Relaxed structures: Ga3Te2Se

One point defect at a time was put into a sheet of Ga3Te2Se: Ga vacancy (site 6 of 6); Ga-on-Te antisite (site 1 of 4). The perfect cell has 36 atoms. Its lattice was held, and the atoms relaxed.

A neutral Ga vacancy (site 6 of 6) in a sheet of Ga3Te2Se, 36-atom cell, spin-polarized, relaxed in PBEsol:
35
Lattice="11.9047 0 0 -5.9523 11.452 0 0 0 18.517" pbc="T T F"
Te 7.936 6.319 6.53
Te -0.08 6.385 6.562
Te 4.048 6.385 6.562
Se 1.984 2.916 6.903
Se 5.955 2.795 7.412
Se 9.918 2.795 7.412
Se 1.984 9.642 7.408
Se -2.135 9.85 7.635
Se 6.104 9.85 7.635
Ga 0.155 4.081 7.922
Ga 3.814 4.081 7.922
Ga 1.984 7.246 7.953
Ga -2.053 7.387 8.014
Ga 6.021 7.387 8.014
Ga 7.936 4.178 8.093
Ga 0.028 10.287 8.828
Ga 3.94 10.287 8.828
Ga 5.923 1.221 9.286
Ga 9.95 1.221 9.286
Ga -3.968 10.474 9.276
Ga 0.121 4.015 10.354
Ga 3.847 4.015 10.354
Ga 1.984 7.239 10.369
Ga -1.983 7.315 10.424
Ga 5.951 7.315 10.424
Ga 7.936 4.197 10.505
Te 0.27 1.316 10.737
Te 3.698 1.316 10.737
Te 7.936 1.602 11.02
Te 0.033 8.885 11.129
Te 3.935 8.885 11.129
Te -3.968 8.83 11.4
Te -1.882 5.078 11.839
Te 5.85 5.078 11.839
Te 1.984 5.091 11.92

A neutral Ga-on-Te antisite (site 1 of 4) in a sheet of Ga3Te2Se, 36-atom cell, relaxed in PBEsol:
36
Lattice="11.9047 0 0 -5.9523 11.452 0 0 0 18.517" pbc="T T F"
Te 7.936 6.219 6.504
Te 0.054 6.175 6.567
Te 3.914 6.175 6.567
Se -1.988 9.601 7.304
Se 1.984 9.625 7.276
Se 5.956 9.601 7.304
Se 1.984 2.729 7.509
Se 5.977 2.816 7.466
Se 9.896 2.816 7.466
Ga -1.96 7.221 7.906
Ga 5.928 7.221 7.906
Ga 1.984 7.279 8.044
Ga 0.01 4.121 8.216
Ga 3.958 4.121 8.216
Ga 7.936 4.197 8.184
Ga 0.008 10.311 8.631
Ga 3.961 10.311 8.631
Ga -3.968 10.237 8.706
Ga 5.99 1.178 9.287
Ga 9.883 1.178 9.287
Ga 1.984 1.113 9.359
Ga -1.936 7.312 10.322
Ga 5.904 7.312 10.322
Ga 1.984 7.535 10.504
Ga 7.936 4.234 10.609
Ga 0.002 4.041 10.668
Ga 3.966 4.041 10.668
Te -3.968 8.865 11.03
Te -0.069 9.077 11.017
Te 4.038 9.077 11.017
Te -0.042 1.466 11.067
Te 4.01 1.466 11.067
Te 7.936 1.621 11.056
Ga 1.984 5.321 11.318
Te -1.94 5.259 12.005
Te 5.908 5.259 12.005
